Relaxed structures: BSiGeAs

In BSiGeAs, a fraction x of the As atoms was replaced by P. Every composition used one cell of 16 atoms with 4 of these sites, and the atoms and the lattice relaxed.

BSiGeAs (P-4), relaxed in r2SCAN (VASP):
{"group": "P-4", "cell": {"a": 5.166, "c": 10.206}, "sites": [["As", "1b", 0, 0, 0.5], ["As", "1c", 0.5, 0.5, 0], ["As", "2g", 0, 0.5, 0.7557], ["B", "1a", 0, 0, 0], ["B", "1d", 0.5, 0.5, 0.5], ["B", "2g", 0, 0.5, 0.2408], ["Ge", "4h", 0.2484, 0.3134, 0.3717], ["Si", "4h", 0.19, 0.7516, 0.1217]]}

BSiGeAs (P-4), relaxed in PBEsol (VASP):
{"group": "P-4", "cell": {"a": 5.158, "c": 10.181}, "sites": [["As", "1b", 0, 0, 0.5], ["As", "1c", 0.5, 0.5, 0], ["As", "2g", 0, 0.5, 0.7561], ["B", "1a", 0, 0, 0], ["B", "1d", 0.5, 0.5, 0.5], ["B", "2g", 0, 0.5, 0.2412], ["Ge", "4h", 0.2487, 0.3151, 0.3716], ["Si", "4h", 0.1877, 0.7514, 0.1216]]}

B4Si4Ge4As3P (P2), relaxed in PBEsol (VASP):
{"group": "P2", "cell": {"a": 5.127, "b": 10.138, "c": 5.127, "beta": 90.05}, "sites": [["As", "1a", 0, 0.501, 0], ["As", "1b", 0, 0.2438, 0.5], ["As", "1d", 0.5, 0.9986, 0.5], ["B", "1a", 0, 0.9973, 0], ["B", "1b", 0, 0.7588, 0.5], ["B", "1c", 0.5, 0.2412, 0], ["B", "1d", 0.5, 0.5026, 0.5], ["Ge", "2e", 0.2534, 0.6317, 0.3083], ["Ge", "2e", 0.3148, 0.3727, 0.7495], ["P", "1c", 0.5, 0.7565, 0], ["Si", "2e", 0.1944, 0.8751, 0.7563], ["Si", "2e", 0.247, 0.1205, 0.1881]]}

B2Si2Ge2AsP (P-4), relaxed in PBEsol (VASP):
{"group": "P-4", "cell": {"a": 5.097, "c": 10.09}, "sites": [["As", "2g", 0, 0.5, 0.7563], ["B", "1a", 0, 0, 0], ["B", "1d", 0.5, 0.5, 0.5], ["B", "2g", 0, 0.5, 0.2415], ["Ge", "4h", 0.2425, 0.3077, 0.3739], ["P", "1b", 0, 0, 0.5], ["P", "1c", 0.5, 0.5, 0], ["Si", "4h", 0.1949, 0.7446, 0.1193]]}

B4Si4Ge4AsP3 (P-4), relaxed in PBEsol (VASP):
{"group": "P-4", "cell": {"a": 5.067, "c": 10.048}, "sites": [["As", "1c", 0.5, 0.5, 0], ["B", "1a", 0, 0, 0], ["B", "1d", 0.5, 0.5, 0.5], ["B", "2g", 0, 0.5, 0.2439], ["Ge", "4h", 0.2505, 0.3013, 0.3727], ["P", "1b", 0, 0, 0.5], ["P", "2g", 0, 0.5, 0.7553], ["Si", "4h", 0.1955, 0.7564, 0.125]]}

BSiGeP (P-4), relaxed in PBEsol (VASP):
{"group": "P-4", "cell": {"a": 5.037, "c": 9.998}, "sites": [["B", "1a", 0, 0, 0], ["B", "1d", 0.5, 0.5, 0.5], ["B", "2g", 0, 0.5, 0.2415], ["Ge", "4h", 0.249, 0.3006, 0.3716], ["P", "1b", 0, 0, 0.5], ["P", "1c", 0.5, 0.5, 0], ["P", "2g", 0, 0.5, 0.7568], ["Si", "4h", 0.2019, 0.7511, 0.1216]]}
